Computed properties of Ba2BiSbO4Cl2 (Amm2)

Ba2BiSbO4Cl2 was modelled from PbSbO2Cl (Cmcm) by replacing 50% of the Sb by Bi in an ordered pattern, then replacing Pb by Ba.

PBE: plane-wave DFT (our DFT code), gave the structure
HSE06@PBE: hybrid DFT (GPAW), at the PBE geometry
SevenNet-l3i5: machine-learned potential, relaxed for itself

Computing times, on virtual CPUs of a shared Intel Xeon (Granite Rapids) server
Method | k-points | One run
PBE (our DFT code) | 5×5×5 | 53 s on 1 CPU
r2SCAN (our DFT code) | 5×5×5 | 55 s on 1 CPU
HSE06@PBE (GPAW) | 3×3×3 | not given
SevenNet-l3i5 | n/a | under 1 s on 1 CPU
One run is the wall time to compute the 10-atom cell from scratch, at fixed geometry with those k-points, plus any analysis of its bands, orbitals and charges, which differs between methods.

The HSE06@PBE k-mesh misses a band edge, which was reached by a step of 0.13 eV along the PBE bands. Spin-orbit coupling is left out of the properties listed below, though the crystal holds Bi. In PBE, the conduction edge lies off the points of symmetry and was only roughly located, which at times puts the electron mass 10% or more off.

The crystal is orthorhombic (Amm2). Its primitive cell in fractional coordinates:
a, b, c = 7.259, 7.259, 5.686 Å; α, β, γ = 90°, 90°, 131.76°
O 0.2228 0.2238 0.5065
O 0.7762 0.7772 0.9935
O 0.7762 0.7772 0.5065
O 0.2228 0.2238 0.9935
Cl 0.2482 0.7518 0.75
Cl 0.7385 0.2615 0.25
Bi 0.0764 0.9236 0.25
Sb 0.9328 0.0672 0.75
Ba 0.3824 0.6176 0.25
Ba 0.6237 0.3763 0.75

Bi has 4 O at 2.22 Å; Sb has 4 O at 2.11 Å.

Property | Method and value
Band gap (eV) | PBE gives 2.98, HSE06@PBE gives 4.02
Formation energy (eV/atom) | PBE gives −2.068, SevenNet-l3i5 gives −2.079
Volume per atom (Å³) | PBE gives 22.35, SevenNet-l3i5 gives 22.57
Bulk modulus (GPa) | PBE gives 36, SevenNet-l3i5 gives 35
Harmonic-mean electron mass (m_e) | PBE gives 0.841
Harmonic-mean hole mass (m_e) | PBE gives 3.27

In PBE the gap is nearly direct. LDA in the program VASP disagrees on the volume per atom, giving 20.25 Å³. Local-orbital RPBE in the program SIESTA disagrees on the harmonic-mean hole mass, giving 4.15 m_e.

At 0 K, PBE finds no imaginary vibration at the zone centre.